Relaxed structures: In2Ga2SnO8

In In2Ga2SnO8, one In atom in 4 was replaced by Al or Pb. All runs used one cell of 26 atoms, in which the atoms and the lattice relaxed.

In2Ga2SnO8 (P-1), relaxed in r2SCAN (our DFT code):
{"group": "P-1", "cell": {"a": 3.164, "b": 6.039, "c": 8.706, "alpha": 85.48, "beta": 79.53, "gamma": 74.82}, "sites": [["Ga", "2i", 0.2438, 0.1349, 0.3774], ["In", "2i", 0.4569, 0.3506, 0.7352], ["O", "2i", 0.1246, 0.9942, 0.7567], ["O", "2i", 0.1382, 0.4319, 0.2918], ["O", "2i", 0.3502, 0.8201, 0.4793], ["O", "2i", 0.4016, 0.2292, 0.9676], ["Sn", "1a", 0, 0, 0]]}

In2Ga2SnO8 (started in P-1), relaxed in PBEsol (our DFT code) (doubtful: it relaxed to a cell whose proportions differ from the given one's by over 8%):
{"group": "C2/m", "cell": {"a": 11.698, "b": 3.17, "c": 10.188, "beta": 122.89}, "sites": [["Ga", "4i", 0.2443, 0, 0.6234], ["In", "4i", 0.0422, 0.5, 0.734], ["O", "4i", 0.0983, 0.5, 0.9669], ["O", "4i", 0.1256, 0, 0.244], ["O", "4i", 0.1386, 0, 0.7096], ["O", "4i", 0.1499, 0.5, 0.4797], ["Sn", "2a", 0, 0, 0]]}

In2Ga2SnO8 (P-1), relaxed in r2SCAN+rVV10 (our DFT code):
{"group": "P-1", "cell": {"a": 3.152, "b": 5.959, "c": 8.711, "alpha": 86.25, "beta": 79.58, "gamma": 74.67}, "sites": [["Ga", "2i", 0.2421, 0.1357, 0.3801], ["In", "2i", 0.4549, 0.3501, 0.7398], ["O", "2i", 0.12, 0.0035, 0.7564], ["O", "2i", 0.1404, 0.4297, 0.2898], ["O", "2i", 0.3516, 0.8172, 0.4795], ["O", "2i", 0.3968, 0.2336, 0.9729], ["Sn", "1a", 0, 0, 0]]}

In2Ga2SnO8 (P-1), relaxed in r2SCAN-L (VASP):
{"group": "P-1", "cell": {"a": 3.184, "b": 6.058, "c": 8.747, "alpha": 88.84, "beta": 79.53, "gamma": 74.78}, "sites": [["Ga", "2i", 0.3786, 0.8642, 0.378], ["In", "2i", 0.1927, 0.3509, 0.264], ["O", "2i", 0.1195, 0.0043, 0.7564], ["O", "2i", 0.1703, 0.1801, 0.4794], ["O", "2i", 0.3693, 0.2303, 0.0313], ["O", "2i", 0.4295, 0.4317, 0.7087], ["Sn", "1a", 0, 0, 0]]}

In2Ga2SnO8 (P-1), relaxed in HSE06 (our DFT code) (doubtful: it relaxed to a cell whose proportions differ from the given one's by over 8%):
{"group": "P-1", "cell": {"a": 3.195, "b": 6.417, "c": 8.437, "alpha": 83.72, "beta": 79.12, "gamma": 75.69}, "sites": [["Ga", "2i", 0.2497, 0.1332, 0.3673], ["In", "2i", 0.4546, 0.3694, 0.7181], ["O", "2i", 0.127, 0.4355, 0.3118], ["O", "2i", 0.1525, 0.9321, 0.7643], ["O", "2i", 0.3473, 0.8355, 0.4688], ["O", "2i", 0.4249, 0.209, 0.9429], ["Sn", "1a", 0, 0, 0]]}

Al substituting for In in In2Ga2SnO8 (P-1), 1 in 4, relaxed in r2SCAN (our DFT code):
26
Lattice="-6.0963 1.6017 0.037 -0.0143 6.3556 -0.0259 -0.6477 -1.5534 -8.2054" pbc="T T T"
O -1.853 3.237 -7.813
O -1.856 0.015 -7.742
O -6.229 3.265 -6.242
O -6.152 6.39 -6.224
In -2.698 0.038 -5.875
In -2.656 3.227 -5.94
O -3.898 4.79 -5.698
O -3.878 1.649 -5.639
Ga -5.686 1.688 -5.173
Ga -5.672 4.824 -5.061
O -1.312 -0.008 -4.335
O -1.408 3.223 -4.301
O -5.405 3.233 -3.805
O -5.318 6.293 -3.656
Ga -1.121 1.56 -2.974
Ga -1.088 4.799 -2.966
O -3.017 1.398 -2.585
O -2.988 4.957 -2.564
Al -4.051 6.344 -2.369
In -3.923 3.181 -2.336
O -0.586 0.034 -1.913
O -0.839 3.152 -1.883
O -4.816 6.342 -0.729
O -4.775 3.214 -0.453
Sn -6.004 1.601 0.023
Sn -6.068 4.781 -0.016

Al substituting for In in In2Ga2SnO8 (P-1), 1 in 4, relaxed in PBEsol (our DFT code) (doubtful: it relaxed to a cell whose proportions differ from the given one's by over 8%):
26
Lattice="-6.0833 1.5972 0.0378 -0.0091 6.3568 -0.013 -0.6513 -1.571 -8.2386" pbc="T T T"
O -1.873 -0.003 -7.796
O -1.867 3.218 -7.845
O -6.246 3.234 -6.242
O -6.175 6.367 -6.223
In -2.638 3.207 -5.951
In -2.668 0.016 -5.906
O -3.865 1.623 -5.685
O -3.888 4.776 -5.746
Ga -5.663 1.646 -5.161
Ga -5.658 4.801 -5.082
O -1.321 -0.017 -4.332
O -1.406 3.211 -4.295
O -5.384 3.22 -3.827
O -5.299 6.311 -3.688
Ga -1.121 1.566 -2.986
Ga -1.086 4.798 -2.966
O -3.013 1.406 -2.58
O -2.987 4.952 -2.556
Al -4.051 6.349 -2.368
In -3.935 3.181 -2.326
O -0.562 0.035 -1.931
O -0.804 3.156 -1.893
O -4.795 6.34 -0.711
O -4.745 3.207 -0.426
Sn -5.995 1.595 0.025
Sn -6.05 4.777 -0.001

Al substituting for In in In2Ga2SnO8 (P-1), 1 in 4, relaxed in r2SCAN+rVV10 (our DFT code):
26
Lattice="-6.0043 1.5929 0.0769 -0.0103 6.334 -0.0136 -0.5895 -1.5643 -8.218" pbc="T T T"
O -1.813 3.207 -7.857
O -1.821 -0.003 -7.81
O -6.177 3.224 -6.18
O -6.102 6.346 -6.163
In -2.572 3.197 -5.961
In -2.605 0.018 -5.921
O -3.794 1.619 -5.657
O -3.822 4.759 -5.728
Ga -5.563 1.643 -5.096
Ga -5.558 4.786 -5.018
O -1.293 -0.017 -4.318
O -1.379 3.201 -4.28
O -5.271 3.213 -3.782
O -5.194 6.289 -3.641
Ga -1.082 1.56 -2.988
Ga -1.05 4.783 -2.965
O -2.944 1.398 -2.534
O -2.918 4.936 -2.507
In -3.853 3.168 -2.253
Al -3.968 6.326 -2.31
O -0.495 0.04 -1.938
O -0.743 3.142 -1.899
O -4.705 6.317 -0.654
O -4.657 3.198 -0.352
Sn -5.969 4.761 0.038
Sn -5.916 1.591 0.063

Al substituting for In in In2Ga2SnO8 (P-1), 1 in 4, relaxed in r2SCAN-L (VASP):
26
Lattice="-6.1062 1.6155 0.0421 -0.0178 6.3967 -0.03 -0.6398 -1.5578 -8.2385" pbc="T T T"
O -1.855 3.266 -7.86
O -1.856 0.02 -7.785
O -6.252 3.3 -6.259
O -6.168 6.442 -6.24
In -2.652 3.257 -5.971
In -2.699 0.046 -5.906
O -3.879 1.669 -5.663
O -3.906 4.827 -5.74
Ga -5.691 1.718 -5.196
Ga -5.675 4.866 -5.069
O -1.312 -0.005 -4.348
O -1.412 3.246 -4.311
O -5.406 3.26 -3.82
O -5.321 6.331 -3.663
Ga -1.124 1.569 -2.99
Ga -1.087 4.829 -2.977
O -3.024 1.399 -2.588
O -2.995 4.994 -2.571
Al -4.058 6.382 -2.376
In -3.919 3.199 -2.336
O -0.57 0.036 -1.927
O -0.852 3.17 -1.892
O -4.82 6.384 -0.734
O -4.769 3.241 -0.438
Sn -6.009 1.616 0.027
Sn -6.079 4.817 -0.016

Al substituting for In in In2Ga2SnO8 (P-1), 1 in 4, relaxed in HSE06 (our DFT code) (doubtful: this method may have relaxed the cell to another structure than the given one):
26
Lattice="-6.1415 1.6039 0.013 -0.0172 6.3541 -0.0387 -0.6796 -1.5362 -8.1732" pbc="T T T"
O -1.864 3.253 -7.756
O -1.863 0.035 -7.67
O -6.237 3.29 -6.272
O -6.165 6.413 -6.254
In -2.708 3.246 -5.913
In -2.75 0.058 -5.831
O -3.932 4.807 -5.668
O -3.917 1.669 -5.612
Ga -5.749 1.721 -5.211
Ga -5.73 4.844 -5.081
O -1.324 0.005 -4.337
O -1.423 3.236 -4.312
O -5.477 3.238 -3.812
O -5.382 6.282 -3.657
Ga -1.144 1.555 -2.959
Ga -1.109 4.794 -2.961
O -3.059 1.402 -2.603
O -3.03 4.952 -2.588
In -3.972 3.182 -2.381
Al -4.096 6.34 -2.399
O -0.643 0.027 -1.889
O -0.883 3.149 -1.872
O -4.88 6.346 -0.771
O -4.849 3.215 -0.518
Sn -6.117 4.784 -0.052
Sn -6.05 1.605 -0.001

Pb substituting for In in In2Ga2SnO8 (P-1), 1 in 4, relaxed in r2SCAN (our DFT code):
26
Lattice="-6.1504 1.5924 0.14 0.0046 6.3879 -0.0013 -0.5223 -1.5956 -8.3848" pbc="T T T"
Sn -0.56 1.594 -8.377
Sn -0.568 4.794 -8.38
O -1.868 0.007 -7.965
O -1.874 3.189 -7.957
O -6.269 3.177 -6.241
O -6.295 6.4 -6.245
In -2.63 -0.005 -6.028
In -2.64 3.188 -6.022
O -3.857 1.589 -5.762
O -3.85 4.79 -5.743
Ga -5.665 1.595 -5.174
Ga -5.665 4.788 -5.203
O -1.322 0.008 -4.403
O -1.281 3.189 -4.434
O -5.342 3.175 -3.853
O -5.353 6.395 -3.897
Ga -0.969 1.608 -3.133
Ga -0.954 4.78 -3.12
O -2.749 1.699 -2.505
O -2.747 4.695 -2.522
In -4.094 3.201 -2.186
Pb -3.958 6.389 -2.151
O -0.439 -0.007 -2.002
O -0.34 3.2 -2.02
O -4.883 3.18 -0.273
O -4.881 6.388 -0.129

Pb substituting for In in In2Ga2SnO8 (P-1), 1 in 4, relaxed in PBEsol (our DFT code) (doubtful: it relaxed to a cell whose proportions differ from the given one's by over 8%):
26
Lattice="-6.0706 1.5913 0.1332 0.0054 6.3861 -0.0008 -0.5269 -1.5959 -8.458" pbc="T T T"
Sn -0.564 1.592 -8.455
Sn -0.57 4.793 -8.457
O -1.884 0.007 -8.075
O -1.887 3.187 -8.072
O -6.279 3.175 -6.285
O -6.311 6.397 -6.29
In -2.569 -0.007 -6.105
In -2.58 3.186 -6.106
O -3.812 1.588 -5.864
O -3.804 4.787 -5.841
Ga -5.597 1.595 -5.222
Ga -5.597 4.784 -5.244
O -1.335 0.007 -4.41
O -1.298 3.187 -4.442
O -5.273 6.389 -3.975
O -5.259 3.176 -3.926
Ga -0.968 1.606 -3.172
Ga -0.951 4.78 -3.162
O -2.705 4.697 -2.46
O -2.709 1.694 -2.444
In -4.077 3.2 -2.199
Pb -3.95 6.387 -2.165
O -0.256 3.198 -2.059
O -0.344 -0.006 -2.044
O -4.79 3.181 -0.247
O -4.782 6.384 -0.107

Pb substituting for In in In2Ga2SnO8 (P-1), 1 in 4, relaxed in r2SCAN+rVV10 (our DFT code):
26
Lattice="-5.8979 1.5666 0.2149 0.0188 6.3394 0.0012 -0.406 -1.588 -8.4954" pbc="T T T"
Sn -0.438 4.753 -8.489
O -1.789 -0.004 -8.181
O -1.783 3.167 -8.176
In -2.398 -0.027 -6.175
O -6.151 3.132 -6.221
In -2.406 3.143 -6.178
O -6.156 6.341 -6.218
O -3.644 1.559 -5.881
O -3.629 4.736 -5.856
Ga -5.357 1.565 -5.129
Ga -5.348 4.735 -5.144
O -1.264 0 -4.401
O -1.211 3.17 -4.443
O -5.024 3.138 -3.893
O -5.005 6.328 -3.906
Ga -0.91 1.596 -3.227
Ga -0.85 4.742 -3.194
O -2.59 1.72 -2.435
O -2.554 4.632 -2.432
O -0.228 0.007 -2.054
O -0.106 3.149 -2.072
In -3.968 3.193 -2.077
Pb -3.725 6.342 -2.018
O -4.606 3.141 -0.092
Sn -0.047 3.161 0.001
O -4.612 6.317 0.044

Pb substituting for In in In2Ga2SnO8 (P-1), 1 in 4, relaxed in r2SCAN-L (VASP):
26
Lattice="-6.1303 1.5986 0.1566 0.0074 6.4235 -0.0016 -0.5001 -1.6044 -8.4429" pbc="T T T"
Sn -0.541 1.601 -8.437
Sn -0.546 4.82 -8.44
O -1.865 0.005 -8.047
O -1.869 3.206 -8.042
O -6.283 3.193 -6.258
O -6.31 6.435 -6.262
In -2.597 -0.012 -6.083
In -2.609 3.199 -6.082
O -3.832 1.592 -5.816
O -3.824 4.812 -5.797
Ga -5.63 1.604 -5.19
Ga -5.628 4.817 -5.22
O -1.275 3.209 -4.452
O -1.317 0.008 -4.417
O -5.303 3.193 -3.882
O -5.31 6.427 -3.924
Ga -0.962 1.622 -3.168
Ga -0.935 4.804 -3.145
O -2.725 1.716 -2.485
O -2.716 4.715 -2.497
In -4.086 3.223 -2.174
Pb -3.934 6.425 -2.133
O -0.386 -0.006 -2.028
O -0.281 3.214 -2.046
O -4.85 3.195 -0.233
O -4.849 6.418 -0.084

Pb substituting for In in In2Ga2SnO8 (P-1), 1 in 4, relaxed in HSE06 (our DFT code) (doubtful: this method may have relaxed the cell to another structure than the given one):
26
Lattice="-6.3072 1.5998 0.0872 0.001 6.4032 -0.0034 -0.6037 -1.5963 -8.2844" pbc="T T T"
Sn -0.638 1.601 -8.273
Sn -0.651 4.809 -8.279
O -1.905 0.01 -7.779
O -1.91 3.2 -7.766
O -6.32 3.193 -6.256
O -6.34 6.422 -6.263
In -2.779 0.004 -5.906
In -2.783 3.203 -5.891
O -3.98 1.601 -5.645
O -3.98 4.808 -5.643
Ga -5.849 1.606 -5.181
Ga -5.849 4.809 -5.22
O -1.354 0.008 -4.4
O -1.314 3.2 -4.425
O -5.553 3.183 -3.81
O -5.564 6.416 -3.849
Ga -1.022 1.613 -3.064
Ga -1.022 4.791 -3.059
O -2.873 1.693 -2.578
O -2.881 4.716 -2.596
In -4.188 3.204 -2.258
Pb -4.074 6.406 -2.237
O -0.525 3.209 -1.96
O -0.618 -0.009 -1.943
O -5.078 3.191 -0.407
O -5.073 6.407 -0.294
